Computed properties of KIrS2 (P3m1)

KIrS2 was derived from HIrS2 (P3m1) by replacing H by K.

Method
The geometry is from HSE06 (VASP, 520 eV cutoff) under symmetry constraints. Single-point runs followed with G0W0@r2SCAN (VASP). Values from r2SCAN (VASP) follow a separate relaxation.

Computing times, on virtual CPUs of a shared Intel Xeon server
Method | k-points | One run
HSE06 (VASP) | 6×6×4 | not given
r2SCAN (VASP) | 8×8×5 | not given
rSCAN (Quantum ESPRESSO) | 8×8×5 | 3.2 min on 2 CPUs
TASK (VASP) | 8×8×5 | not given
DSH (VASP) | 4×4×3 | not given
G0W0@r2SCAN (VASP) | 5×5×3 | not given
evGW0@r2SCAN (VASP) | 4×4×2 | not given
RPA@r2SCAN (VASP) | n/a | not given
One run is the wall time to compute the 4-atom cell from scratch, at fixed geometry with those k-points, plus any analysis of its bands, orbitals and charges, which differs between methods. One run of DSH (VASP) leaves out the run for its permittivity. Semilocal runs correct the energies, forces and stresses of HSE06 (VASP) for a coarse k-mesh, and a single run's time leaves them out. The RPA's time for a cell covers about twenty starts of its program, on the primitive cell and several k-meshes, which count as one run.

The cell's proportions changed by 34% as it relaxed. A machine-learned potential finds that this structure, once disturbed, distorts and gains at least 97 meV per atom. The G0W0@r2SCAN k-mesh misses a band edge, which was reached by a step of 0.15 eV along the r2SCAN bands. Spin-orbit coupling is left out of the properties listed below, though the crystal holds Ir. The formation energy's elemental references include the S8 molecule.

Properties
Property | Method and value
Band gap (eV) | HSE06 gives 2.15, G0W0@r2SCAN gives 1.89, r2SCAN gives 1.34
Formation energy (eV/atom) | HSE06 gives −0.764, r2SCAN gives −0.760
Volume per atom (Å³) | HSE06 gives 21.72, r2SCAN gives 21.89
Harmonic-mean electron mass (m_e) | r2SCAN gives 0.410
Harmonic-mean hole mass (m_e) | r2SCAN gives 1.01

In HSE06 the gap is indirect. The self-consistent evGW0@r2SCAN in the program VASP gives a band gap of 1.95 eV. TASK in the program VASP disagrees on the harmonic-mean electron mass, giving 0.564 m_e.

Stability
At 0 K, PBEsol in the program Quantum ESPRESSO finds it unstable against strain. The RPA's numerical error is about 5 meV per atom in a crystal with a clear gap and 15 in one without, or at times three times that, so it doesn't resolve smaller differences. In RPA@r2SCAN (VASP), at the HSE06 geometry, this crystal's formation energy from the elements is −0.771 eV/atom.

Structure
The crystal is trigonal (P3m1). Its primitive cell in fractional coordinates:
a, b, c = 3.697, 3.697, 7.338 Å; α, β, γ = 90°, 90°, 120°
K 0.3333 0.6667 0.5209
S 0.3333 0.6667 0.1083
S 0.6667 0.3333 0.8056
Ir 0 0 0.955